InAl2GaAs2Bi2 (Cm)

This crystal was modelled from InAl3As2Sb2 (Cm; itself made from AlAs by substitution) by replacing 33.3% of the Al by Ga in an ordered pattern, then replacing Sb by Bi.

How was it computed?
Structure relaxed by r2SCAN in the program VASP. Also run on that structure: the hybrid HSE06 (VASP). Relaxed separately: PBEsol (VASP).

Computing times, on virtual CPUs of a shared Intel Xeon server
Method | k-points | One run
r2SCAN (VASP) | 6×4×6 | 4.4 min on 2 CPUs
PBEsol (VASP) | 6×4×6 | 4.7 min on 1 CPU
SCAN+rVV10 (VASP) | 6×4×6 | 4 min on 6 CPUs
mBJ (VASP) | 6×4×6 | 6.1 min on 1 CPU
HSE06 (VASP) | 4×2×4 | 2.5 min on 16 CPUs
B3LYP (VASP) | 4×2×4 | 3.3 min on 16 CPUs
One run is the wall time to compute the 8-atom cell from scratch, at fixed geometry with those k-points, plus any analysis of its bands, orbitals and charges, which differs between methods.

Spin-orbit coupling is left out of the properties listed below, though the crystal holds Bi. Optical values are for the mean permittivity over polarisations, from direct transitions, broadened by 0.1 eV or more, and lack excitons, local fields and phonons. They have a k-mesh of their own (10×6×10), which can leave them a few per cent off. In tests on known crystals, the index and extinction at 193 nm were typically 0.1 off, and at times 0.6.

Where are the atoms?
The crystal is monoclinic (Cm). Its primitive cell in POSCAR format:
InAl2GaAs2Bi2
1.0
0 4.3216 0
-3.5361 0 6.5772
8.0563 -2.1608 -0.0416
Ga Al As In Bi
1 2 2 1 2
Direct
0.2477 0.8995 0.4954
0.489 0.8436 0.9781
0.751 0.4332 0.5019
0.3082 0.6464 0.6164
0.5743 0.2241 0.1486
0.0105 0.3212 0.0209
0.8104 0.1416 0.6208
0.0569 0.7385 0.1138

What does the calculation predict?
Property | Method and value
Band gap (eV) | r2SCAN gives 0.00, HSE06 gives 0.19, PBEsol gives 0.00
Formation energy (eV/atom) | r2SCAN gives −0.202, PBEsol gives −0.068
Volume per atom (Å³) | r2SCAN gives 28.54, PBEsol gives 28.35
Reflectance at 589 nm (%) | r2SCAN gives 40.8, PBEsol gives 45.1
Refractive index at 589 nm | r2SCAN gives 4.28, PBEsol gives 4.52
Extinction coefficient at 193 nm | r2SCAN gives 2.37, PBEsol gives 2.24

It has no band gap in r2SCAN.

What is known of its stability?
At 0 K, PBEsol finds no imaginary vibration at the zone centre.